Relaxed structures: Hg2SSe

One point defect at a time was put into Hg2SSe: S vacancy; Se-on-S antisite; Hg vacancy. The perfect cell has 32 atoms. Its lattice was held, and the atoms relaxed.

A neutral S vacancy in Hg2SSe (P-4m2), 32-atom cell, relaxed in r2SCAN (VASP):
{"group": "C2", "cell": {"a": 17.157, "b": 12.128, "c": 12.128, "beta": 134.98}, "sites": [["Hg", "4c", 0.0799, 0.9055, 0.0011], ["Hg", "4c", 0.1041, 0.8659, 0.483], ["Hg", "4c", 0.1154, 0.372, 0.9965], ["Hg", "4c", 0.1201, 0.3753, 0.5181], ["Hg", "4c", 0.1243, 0.6174, 0.7724], ["Hg", "4c", 0.1262, 0.6229, 0.2587], ["Hg", "4c", 0.1334, 0.1157, 0.7625], ["Hg", "4c", 0.1471, 0.1578, 0.3108], ["S", "2a", 0, 0.5024, 0], ["S", "2b", 0, 0.003, 0.5], ["S", "2b", 0, 0.5114, 0.5], ["S", "4c", 0.0041, 0.2564, 0.7439], ["S", "4c", 0.0044, 0.7483, 0.7608], ["Se", "4c", 0.2329, 0.9789, 0.9986], ["Se", "4c", 0.2428, 0.7478, 0.2362], ["Se", "4c", 0.2468, 0.7467, 0.7495], ["Se", "4c", 0.2471, 0.9878, 0.4958]]}

A neutral S vacancy in Hg2SSe (P-4m2), 32-atom cell, relaxed in PBEsol (Quantum ESPRESSO):
{"group": "C2", "cell": {"a": 17.004, "b": 12.015, "c": 12.015, "beta": 134.96}, "sites": [["Hg", "4c", 0.079, 0.8966, 0.9983], ["Hg", "4c", 0.1054, 0.8671, 0.4819], ["Hg", "4c", 0.1192, 0.3768, 0.9949], ["Hg", "4c", 0.1196, 0.3745, 0.513], ["Hg", "4c", 0.1243, 0.6229, 0.2535], ["Hg", "4c", 0.1243, 0.6183, 0.7663], ["Hg", "4c", 0.1306, 0.1157, 0.7595], ["Hg", "4c", 0.1482, 0.1585, 0.3105], ["S", "2a", 0, 0.5006, 0], ["S", "2b", 0, 0.002, 0.5], ["S", "2b", 0, 0.5092, 0.5], ["S", "4c", 0.0044, 0.2557, 0.7451], ["S", "4c", 0.0048, 0.7474, 0.761], ["Se", "4c", 0.2329, 0.9805, 0.9995], ["Se", "4c", 0.2444, 0.7481, 0.2376], ["Se", "4c", 0.2466, 0.7495, 0.7496], ["Se", "4c", 0.2481, 0.9891, 0.4978]]}

A neutral Se-on-S antisite in Hg2SSe (P-4m2), 32-atom cell, relaxed in r2SCAN (VASP):
{"group": "I-42m", "cell": {"a": 12.128, "c": 12.137}, "sites": [["Hg", "8i", 0.1237, 0.1237, 0.1203], ["Hg", "8i", 0.1294, 0.1294, 0.6228], ["Hg", "16j", 0.1246, 0.3745, 0.3822], ["S", "2a", 0, 0, 0], ["S", "4c", 0, 0.5, 0], ["S", "8i", 0.2483, 0.2483, 0.0002], ["Se", "2b", 0, 0, 0.5], ["Se", "16j", 0.0001, 0.2515, 0.249]]}

A neutral Se-on-S antisite in Hg2SSe (P-4m2), 32-atom cell, relaxed in PBEsol (Quantum ESPRESSO):
{"group": "I-42m", "cell": {"a": 12.015, "c": 12.032}, "sites": [["Hg", "8i", 0.1238, 0.1238, 0.12], ["Hg", "8i", 0.1295, 0.1295, 0.6227], ["Hg", "16j", 0.1246, 0.3746, 0.3823], ["S", "2a", 0, 0, 0], ["S", "4c", 0, 0.5, 0], ["S", "8i", 0.2483, 0.2483, 0.0001], ["Se", "2b", 0, 0, 0.5], ["Se", "16j", 0.0002, 0.2515, 0.2491]]}

A neutral Hg vacancy in Hg2SSe (P-4m2), 32-atom cell, relaxed in r2SCAN (VASP):
{"group": "Fmm2", "cell": {"a": 17.151, "b": 17.151, "c": 12.137}, "sites": [["Hg", "4a", 0, 0, 0.7553], ["Hg", "8b", 0.25, 0.25, 0.2561], ["Hg", "8c", 0, 0.242, 0.2462], ["Hg", "8d", 0.2488, 0, 0.2642], ["Hg", "16e", 0.1168, 0.1282, 0.9995], ["Hg", "16e", 0.1262, 0.118, 0.4884], ["S", "8d", 0.1204, 0, 0.3654], ["S", "8d", 0.1242, 0, 0.8769], ["S", "16e", 0.124, 0.2496, 0.3754], ["Se", "8c", 0, 0.1096, 0.137], ["Se", "8c", 0, 0.1268, 0.6237], ["Se", "16e", 0.2497, 0.1242, 0.124]]}
